Crystal record: BeHg4Se3Te2 (Imm2)

BeHg4Se3Te2 was built from BeZn4Se3Te2 (Imm2; itself made from ZnSe by substitution) by replacing Zn by Hg.

Structure relaxed by r2SCAN in the program VASP. Relaxed separately: PBEsol (VASP) and the machine-learned potential SevenNet-l3i5.

Computing times, on virtual CPUs of a shared Intel Xeon server
Method | k-points | One run
r2SCAN (VASP) | 8×8×8 | 5.1 min on 16 CPUs
PBEsol (VASP) | 8×8×8 | 2.3 min on 6 CPUs
LAK (VASP) | 8×8×8 | 33 min on 8 CPUs
HLE17 (VASP) | 8×8×8 | 16 min on 8 CPUs
r2SCAN0 (VASP) | 4×4×4 | 9.8 min on 16 CPUs
HSE06 (VASP) | 4×4×4 | 31 min on 16 CPUs
SevenNet-l3i5 | n/a | under 1 s on 1 CPU
One run is the wall time to compute the 10-atom cell from scratch, at fixed geometry with those k-points, plus any analysis of its bands, orbitals and charges, which differs between methods.

The crystal is orthorhombic (Imm2). Its primitive cell in POSCAR format:
BeHg4Se3Te2
1.0
0 -4.2858 0
-4.3258 0 0
2.1629 -2.1429 -15.7103
Be Hg Se Te
1 4 3 2
Direct
0.6079 0.3921 0.7841
0.0097 0.9903 0.9805
0.3952 0.6048 0.2097
0.7937 0.2063 0.4126
0.1927 0.8073 0.6146
0.3448 0.1552 0.3104
0.7436 0.7564 0.5128
0.1417 0.3583 0.7165
0.9529 0.5471 0.0942
0.5677 0.9323 0.8646

Be has 2 Se at 2.39 and 2 Te at 2.51 Å.

At 0 K, SevenNet-l3i5 finds a vibration that is very soft or unstable.

Property | r2SCAN | PBEsol | SevenNet-l3i5
Formation energy (eV/atom) | −0.261 | −0.203 | −0.232
Volume per atom (Å³) | 29.13 | 28.42 | 30.08

It has no band gap in r2SCAN.